Relaxed structures: Hg3Zn2Te5

A uniaxial stress strained Hg3Zn2Te5 along [001]. Positive strain is tensile. The atoms and the rest of the lattice relaxed, so that the only stress is the imposed one.

Hg3Zn2Te5 (I-4m2), relaxed in BEEF-vdW (VASP):
{"group": "I-4m2", "cell": {"a": 4.611, "c": 32.83}, "sites": [["Hg", "2a", 0, 0, 0], ["Hg", "4e", 0, 0, 0.1967], ["Te", "2c", 0, 0.5, 0.25], ["Te", "4f", 0, 0.5, 0.0536], ["Te", "4f", 0, 0.5, 0.6429], ["Zn", "4e", 0, 0, 0.4017]]}

Hg3Zn2Te5 (I-4m2), relaxed in r2SCAN+D3(BJ) (our DFT code):
{"group": "I-4m2", "cell": {"a": 4.481, "c": 31.848}, "sites": [["Hg", "2a", 0, 0, 0], ["Hg", "4e", 0, 0, 0.1967], ["Te", "2c", 0, 0.5, 0.25], ["Te", "4f", 0, 0.5, 0.0535], ["Te", "4f", 0, 0.5, 0.6432], ["Zn", "4e", 0, 0, 0.4017]]}

Hg3Zn2Te5 (I-4m2), -2.4% uniaxial strain along [001], relaxed in r2SCAN (our DFT code):
{"group": "I-4m2", "cell": {"a": 4.552, "c": 31.274}, "sites": [["Hg", "2a", 0, 0, 0], ["Hg", "4e", 0, 0, 0.1967], ["Te", "2c", 0, 0.5, 0.25], ["Te", "4f", 0, 0.5, 0.0535], ["Te", "4f", 0, 0.5, 0.6431], ["Zn", "4e", 0, 0, 0.4017]]}

Hg3Zn2Te5 (I-4m2), -2.4% uniaxial strain along [001], relaxed in PBEsol (our DFT code):
{"group": "I-4m2", "cell": {"a": 4.519, "c": 30.921}, "sites": [["Hg", "2a", 0, 0, 0], ["Hg", "4e", 0, 0, 0.1968], ["Te", "2c", 0, 0.5, 0.25], ["Te", "4f", 0, 0.5, 0.0535], ["Te", "4f", 0, 0.5, 0.6432], ["Zn", "4e", 0, 0, 0.4017]]}

Hg3Zn2Te5 (I-4m2), -2.4% uniaxial strain along [001], relaxed in BEEF-vdW (VASP):
{"group": "I-4m2", "cell": {"a": 4.655, "c": 32.042}, "sites": [["Hg", "2a", 0, 0, 0], ["Hg", "4e", 0, 0, 0.1966], ["Te", "2c", 0, 0.5, 0.25], ["Te", "4f", 0, 0.5, 0.0537], ["Te", "4f", 0, 0.5, 0.6428], ["Zn", "4e", 0, 0, 0.4017]]}

Hg3Zn2Te5 (I-4m2), -2.4% uniaxial strain along [001], relaxed in r2SCAN+D3(BJ) (our DFT code):
{"group": "I-4m2", "cell": {"a": 4.525, "c": 31.082}, "sites": [["Hg", "2a", 0, 0, 0], ["Hg", "4e", 0, 0, 0.1967], ["Te", "2c", 0, 0.5, 0.25], ["Te", "4f", 0, 0.5, 0.0536], ["Te", "4f", 0, 0.5, 0.643], ["Zn", "4e", 0, 0, 0.4017]]}

Hg3Zn2Te5 (I-4m2), -2.4% uniaxial strain along [001], relaxed in HSE06 (our DFT code):
{"group": "I-4m2", "cell": {"a": 4.554, "c": 31.338}, "sites": [["Hg", "2b", 0, 0, 0.5], ["Hg", "4e", 0, 0, 0.3029], ["Te", "2d", 0, 0.5, 0.75], ["Te", "4f", 0, 0.5, 0.1439], ["Te", "4f", 0, 0.5, 0.5532], ["Zn", "4e", 0, 0, 0.0985]]}

Hg3Zn2Te5 (I-4m2), -2.4% uniaxial strain along [001], relaxed in LDA (CP2K):
{"group": "I-4m2", "cell": {"a": 4.491, "c": 30.759}, "sites": [["Hg", "2a", 0, 0, 0], ["Hg", "4e", 0, 0, 0.1967], ["Te", "2c", 0, 0.5, 0.25], ["Te", "4f", 0, 0.5, 0.0536], ["Te", "4f", 0, 0.5, 0.6431], ["Zn", "4e", 0, 0, 0.4016]]}

Hg3Zn2Te5 (I-4m2), -1.2% uniaxial strain along [001], relaxed in r2SCAN (our DFT code):
{"group": "I-4m2", "cell": {"a": 4.531, "c": 31.659}, "sites": [["Hg", "2a", 0, 0, 0], ["Hg", "4e", 0, 0, 0.1968], ["Te", "2c", 0, 0.5, 0.25], ["Te", "4f", 0, 0.5, 0.0535], ["Te", "4f", 0, 0.5, 0.6432], ["Zn", "4e", 0, 0, 0.4017]]}

Hg3Zn2Te5 (I-4m2), -1.2% uniaxial strain along [001], relaxed in PBEsol (our DFT code):
{"group": "I-4m2", "cell": {"a": 4.498, "c": 31.301}, "sites": [["Hg", "2a", 0, 0, 0], ["Hg", "4e", 0, 0, 0.1968], ["Te", "2c", 0, 0.5, 0.25], ["Te", "4f", 0, 0.5, 0.0534], ["Te", "4f", 0, 0.5, 0.6433], ["Zn", "4e", 0, 0, 0.4016]]}

Hg3Zn2Te5 (I-4m2), -1.2% uniaxial strain along [001], relaxed in BEEF-vdW (VASP):
{"group": "I-4m2", "cell": {"a": 4.633, "c": 32.436}, "sites": [["Hg", "2a", 0, 0, 0], ["Hg", "4e", 0, 0, 0.1966], ["Te", "2c", 0, 0.5, 0.25], ["Te", "4f", 0, 0.5, 0.0536], ["Te", "4f", 0, 0.5, 0.6429], ["Zn", "4e", 0, 0, 0.4017]]}

Hg3Zn2Te5 (I-4m2), -1.2% uniaxial strain along [001], relaxed in r2SCAN+D3(BJ) (our DFT code):
{"group": "I-4m2", "cell": {"a": 4.503, "c": 31.464}, "sites": [["Hg", "2a", 0, 0, 0], ["Hg", "4e", 0, 0, 0.1967], ["Te", "2c", 0, 0.5, 0.25], ["Te", "4f", 0, 0.5, 0.0535], ["Te", "4f", 0, 0.5, 0.6431], ["Zn", "4e", 0, 0, 0.4017]]}

Hg3Zn2Te5 (I-4m2), -1.2% uniaxial strain along [001], relaxed in HSE06 (our DFT code):
{"group": "I-4m2", "cell": {"a": 4.533, "c": 31.723}, "sites": [["Hg", "2a", 0, 0, 0], ["Hg", "4e", 0, 0, 0.1971], ["Te", "2c", 0, 0.5, 0.25], ["Te", "4f", 0, 0.5, 0.0531], ["Te", "4f", 0, 0.5, 0.6439], ["Zn", "4e", 0, 0, 0.4015]]}

Hg3Zn2Te5 (I-4m2), -1.2% uniaxial strain along [001], relaxed in LDA (CP2K):
{"group": "I-4m2", "cell": {"a": 4.469, "c": 31.138}, "sites": [["Hg", "2a", 0, 0, 0], ["Hg", "4e", 0, 0, 0.1967], ["Te", "2c", 0, 0.5, 0.25], ["Te", "4f", 0, 0.5, 0.0536], ["Te", "4f", 0, 0.5, 0.6431], ["Zn", "4e", 0, 0, 0.4016]]}

Hg3Zn2Te5 (I-4m2), +1.2% uniaxial strain along [001], relaxed in r2SCAN (our DFT code):
{"group": "I-4m2", "cell": {"a": 4.488, "c": 32.428}, "sites": [["Hg", "2b", 0, 0, 0.5], ["Hg", "4e", 0, 0, 0.3032], ["Te", "2d", 0, 0.5, 0.75], ["Te", "4f", 0, 0.5, 0.1433], ["Te", "4f", 0, 0.5, 0.5534], ["Zn", "4e", 0, 0, 0.0984]]}

Hg3Zn2Te5 (I-4m2), +1.2% uniaxial strain along [001], relaxed in PBEsol (our DFT code):
{"group": "I-4m2", "cell": {"a": 4.456, "c": 32.061}, "sites": [["Hg", "2a", 0, 0, 0], ["Hg", "4e", 0, 0, 0.1969], ["Te", "2c", 0, 0.5, 0.25], ["Te", "4f", 0, 0.5, 0.0534], ["Te", "4f", 0, 0.5, 0.6434], ["Zn", "4e", 0, 0, 0.4016]]}

Hg3Zn2Te5 (I-4m2), +1.2% uniaxial strain along [001], relaxed in BEEF-vdW (VASP):
{"group": "I-4m2", "cell": {"a": 4.59, "c": 33.224}, "sites": [["Hg", "2a", 0, 0, 0], ["Hg", "4e", 0, 0, 0.1967], ["Te", "2c", 0, 0.5, 0.25], ["Te", "4f", 0, 0.5, 0.0536], ["Te", "4f", 0, 0.5, 0.643], ["Zn", "4e", 0, 0, 0.4018]]}

Hg3Zn2Te5 (I-4m2), +1.2% uniaxial strain along [001], relaxed in r2SCAN+D3(BJ) (our DFT code):
{"group": "I-4m2", "cell": {"a": 4.46, "c": 32.228}, "sites": [["Hg", "2b", 0, 0, 0.5], ["Hg", "4e", 0, 0, 0.3032], ["Te", "2d", 0, 0.5, 0.75], ["Te", "4f", 0, 0.5, 0.1432], ["Te", "4f", 0, 0.5, 0.5535], ["Zn", "4e", 0, 0, 0.0983]]}

Hg3Zn2Te5 (I-4m2), +1.2% uniaxial strain along [001], relaxed in HSE06 (our DFT code):
{"group": "I-4m2", "cell": {"a": 4.492, "c": 32.494}, "sites": [["Hg", "2a", 0, 0, 0], ["Hg", "4e", 0, 0, 0.1972], ["Te", "2c", 0, 0.5, 0.25], ["Te", "4f", 0, 0.5, 0.0531], ["Te", "4f", 0, 0.5, 0.644], ["Zn", "4e", 0, 0, 0.4015]]}

Hg3Zn2Te5 (I-4m2), +1.2% uniaxial strain along [001], relaxed in LDA (CP2K):
{"group": "I-4m2", "cell": {"a": 4.427, "c": 31.894}, "sites": [["Hg", "2b", 0, 0, 0.5], ["Hg", "4e", 0, 0, 0.3032], ["Te", "2d", 0, 0.5, 0.75], ["Te", "4f", 0, 0.5, 0.1433], ["Te", "4f", 0, 0.5, 0.5535], ["Zn", "4e", 0, 0, 0.0984]]}

Hg3Zn2Te5 (I-4m2), +2.4% uniaxial strain along [001], relaxed in r2SCAN (our DFT code):
{"group": "I-4m2", "cell": {"a": 4.468, "c": 32.813}, "sites": [["Hg", "2a", 0, 0, 0], ["Hg", "4e", 0, 0, 0.1968], ["Te", "2c", 0, 0.5, 0.25], ["Te", "4f", 0, 0.5, 0.0534], ["Te", "4f", 0, 0.5, 0.6433], ["Zn", "4e", 0, 0, 0.4016]]}

Hg3Zn2Te5 (I-4m2), +2.4% uniaxial strain along [001], relaxed in PBEsol (our DFT code):
{"group": "I-4m2", "cell": {"a": 4.435, "c": 32.441}, "sites": [["Hg", "2a", 0, 0, 0], ["Hg", "4e", 0, 0, 0.1969], ["Te", "2c", 0, 0.5, 0.25], ["Te", "4f", 0, 0.5, 0.0533], ["Te", "4f", 0, 0.5, 0.6435], ["Zn", "4e", 0, 0, 0.4016]]}

Hg3Zn2Te5 (I-4m2), +2.4% uniaxial strain along [001], relaxed in BEEF-vdW (VASP):
{"group": "I-4m2", "cell": {"a": 4.57, "c": 33.618}, "sites": [["Hg", "2b", 0, 0, 0.5], ["Hg", "4e", 0, 0, 0.3033], ["Te", "2d", 0, 0.5, 0.75], ["Te", "4f", 0, 0.5, 0.143], ["Te", "4f", 0, 0.5, 0.5535], ["Zn", "4e", 0, 0, 0.0982]]}

Hg3Zn2Te5 (I-4m2), +2.4% uniaxial strain along [001], relaxed in r2SCAN+D3(BJ) (our DFT code):
{"group": "I-4m2", "cell": {"a": 4.439, "c": 32.61}, "sites": [["Hg", "2b", 0, 0, 0.5], ["Hg", "4e", 0, 0, 0.3032], ["Te", "2d", 0, 0.5, 0.75], ["Te", "4f", 0, 0.5, 0.1433], ["Te", "4f", 0, 0.5, 0.5534], ["Zn", "4e", 0, 0, 0.0983]]}

Hg3Zn2Te5 (I-4m2), +2.4% uniaxial strain along [001], relaxed in HSE06 (our DFT code):
{"group": "I-4m2", "cell": {"a": 4.472, "c": 32.879}, "sites": [["Hg", "2a", 0, 0, 0], ["Hg", "4e", 0, 0, 0.1972], ["Te", "2c", 0, 0.5, 0.25], ["Te", "4f", 0, 0.5, 0.053], ["Te", "4f", 0, 0.5, 0.6441], ["Zn", "4e", 0, 0, 0.4014]]}

Hg3Zn2Te5 (I-4m2), +2.4% uniaxial strain along [001], relaxed in LDA (CP2K):
{"group": "I-4m2", "cell": {"a": 4.407, "c": 32.272}, "sites": [["Hg", "2a", 0, 0, 0], ["Hg", "4e", 0, 0, 0.1968], ["Te", "2c", 0, 0.5, 0.25], ["Te", "4f", 0, 0.5, 0.0534], ["Te", "4f", 0, 0.5, 0.6433], ["Zn", "4e", 0, 0, 0.4016]]}

Hg3Zn2Te5 (I-4m2), +2.4% uniaxial strain along [001], other dimensions held, relaxed in r2SCAN (our DFT code):
{"group": "I-4m2", "cell": {"a": 4.509, "c": 32.813}, "sites": [["Hg", "2a", 0, 0, 0], ["Hg", "4e", 0, 0, 0.1969], ["Te", "2c", 0, 0.5, 0.25], ["Te", "4f", 0, 0.5, 0.0534], ["Te", "4f", 0, 0.5, 0.6434], ["Zn", "4e", 0, 0, 0.4016]]}

Hg3Zn2Te5 (I-4m2), +2.4% uniaxial strain along [001], other dimensions held, relaxed in PBEsol (our DFT code):
{"group": "I-4m2", "cell": {"a": 4.477, "c": 32.441}, "sites": [["Hg", "2a", 0, 0, 0], ["Hg", "4e", 0, 0, 0.1969], ["Te", "2c", 0, 0.5, 0.25], ["Te", "4f", 0, 0.5, 0.0533], ["Te", "4f", 0, 0.5, 0.6435], ["Zn", "4e", 0, 0, 0.4016]]}

Hg3Zn2Te5 (I-4m2), +2.4% uniaxial strain along [001], other dimensions held, relaxed in BEEF-vdW (VASP):
{"group": "I-4m2", "cell": {"a": 4.611, "c": 33.618}, "sites": [["Hg", "2a", 0, 0, 0], ["Hg", "4e", 0, 0, 0.1967], ["Te", "2c", 0, 0.5, 0.25], ["Te", "4f", 0, 0.5, 0.0535], ["Te", "4f", 0, 0.5, 0.643], ["Zn", "4e", 0, 0, 0.4018]]}

Hg3Zn2Te5 (I-4m2), +2.4% uniaxial strain along [001], other dimensions held, relaxed in r2SCAN+D3(BJ) (our DFT code):
{"group": "I-4m2", "cell": {"a": 4.481, "c": 32.61}, "sites": [["Hg", "2a", 0, 0, 0], ["Hg", "4e", 0, 0, 0.1968], ["Te", "2c", 0, 0.5, 0.25], ["Te", "4f", 0, 0.5, 0.0534], ["Te", "4f", 0, 0.5, 0.6433], ["Zn", "4e", 0, 0, 0.4016]]}

Hg3Zn2Te5 (I-4m2), +2.4% uniaxial strain along [001], other dimensions held, relaxed in HSE06 (our DFT code):
{"group": "I-4m2", "cell": {"a": 4.512, "c": 32.879}, "sites": [["Hg", "2b", 0, 0, 0.5], ["Hg", "4e", 0, 0, 0.3028], ["Te", "2d", 0, 0.5, 0.75], ["Te", "4f", 0, 0.5, 0.1441], ["Te", "4f", 0, 0.5, 0.553], ["Zn", "4e", 0, 0, 0.0986]]}

Hg3Zn2Te5 (I-4m2), +2.4% uniaxial strain along [001], other dimensions held, relaxed in LDA (CP2K):
{"group": "I-4m2", "cell": {"a": 4.448, "c": 32.272}, "sites": [["Hg", "2a", 0, 0, 0], ["Hg", "4e", 0, 0, 0.1969], ["Te", "2c", 0, 0.5, 0.25], ["Te", "4f", 0, 0.5, 0.0534], ["Te", "4f", 0, 0.5, 0.6434], ["Zn", "4e", 0, 0, 0.4016]]}
